Relaxed structures: ZnWO4

One point defect at a time was put into ZnWO4: W vacancy; F interstitial. The perfect cell has 24 atoms. Its lattice was held, and the atoms relaxed.

A neutral F interstitial in ZnWO4 (P2/c), 24-atom cell, spin-polarized, relaxed in PBEsol (VASP):
25
Lattice="-4.62 0 -4.9258 4.7228 0 -4.9277 4.6714 -5.7174 -0.0009" pbc="T T T"
W 0.212 -1.012 -8.595
Zn 2.479 -3.9 -8.517
O 1.391 -2.132 -7.827
O 5.811 -5.035 -7.69
O -0.83 -0.635 -7.033
O 3.443 -3.745 -6.771
W 4.819 -4.713 -6.107
Zn 2.474 -1.833 -6.118
O 1.284 -3.565 -5.396
O 6.009 -3.652 -5.264
O 1.079 -0.616 -5.255
O -3.466 -0.532 -5.176
O 3.778 -5.19 -4.52
O 8.423 -5.119 -4.546
O 3.729 -2.155 -4.533
O -1.056 -2.175 -4.309
Zn 2.464 -3.914 -3.712
W 0.105 -0.99 -3.6
O 1.786 -1.946 -3.427
O 5.738 -5.127 -2.71
O -1.094 -0.417 -2.125
F 0.423 -2.15 -2.005
O 3.506 -3.455 -1.927
W 4.653 -4.647 -1.187
Zn 2.481 -1.808 -1.137
